PuO2 (I41/amd)

PuO2 was modelled from AmO2 (Fm-3m) by relaxing it anew from the anatase structure, then replacing Am by Pu.

VASP relaxed the cell in PBEsol, with PBE PAW potentials (O, Pu), a 520 eV cutoff, Gaussian smearing of 0.1 eV. That geometry also served for PBEsol+SOC (VASP).

Computing times, on virtual CPUs of a shared Intel Xeon server
Method | k-points | One run
PBEsol (VASP) | 9×9×9 | 2.6 min on 2 CPUs
PBEsol+SOC (VASP) | 9×9×9 | 2.9 min on 8 CPUs
SCAN+rVV10 (VASP) | 9×9×9 | 26 min on 4 CPUs
r2SCAN (VASP) | 9×9×9 | 2.6 min on 6 CPUs
HSE06 (VASP) | 8×8×8 | 64 min on 16 CPUs
One run is the wall time to compute the 6-atom cell from scratch, at fixed geometry with those k-points, plus any analysis of its bands, orbitals and charges, which differs between methods. HSE06 (VASP) takes its exact exchange from every second k-point along each axis.

PBEsol often misses the gap of magnetic compounds like this one. In compounds of U, Np and Pu the orbital moment opposes the spin and is usually the larger, so a spin moment doesn't compare with a measured moment. A false metallic state tends to favour parallel spins. Real UO2, for one, is an antiferromagnet, and NpO2 and PuO2 have no ordered moment. Spin-orbit coupling is strong in a 5f shell, and a method leaves it out unless its name or settings say otherwise. Energies that count from Pu use its fcc form with parallel spins, and not the stable α phase. PBEsol: Without a Hubbard U, the 5f levels lie too near the Fermi level, and PBEsol's volumes for magnetic 5f compounds are typically 4 to 5% below the measured ones. PBEsol+SOC: Without a Hubbard U, the 5f levels lie too near the Fermi level. Bulk PuO2 was computed with parallel spins. At its relaxed geometry under PBEsol, the lower of two antiparallel starts ends about 270 meV per magnetic atom higher, and no other order was tried.

Method | Formation energy (eV/atom) | Spin moment per atom (μB) | Volume per atom (Å³)
PBEsol | −3.213 | 1.33 | 16.58
PBEsol+SOC | n/a | 1.22 | n/a

A sample of this composition has been made, with a cell that fits Fm-3m (Naji et al., 2017).

The crystal is tetragonal (I41/amd). Its primitive cell in POSCAR format:
PuO2
1.0
-4.2312 0 0
0 4.2312 0
2.1156 -2.1156 -5.5561
Pu O
2 4
Direct
0 0 0
0.75 0.25 0.5
0.7983 0.7983 0.5965
0.5483 0.0483 0.0965
0.9517 0.4517 0.9035
0.2017 0.2017 0.4035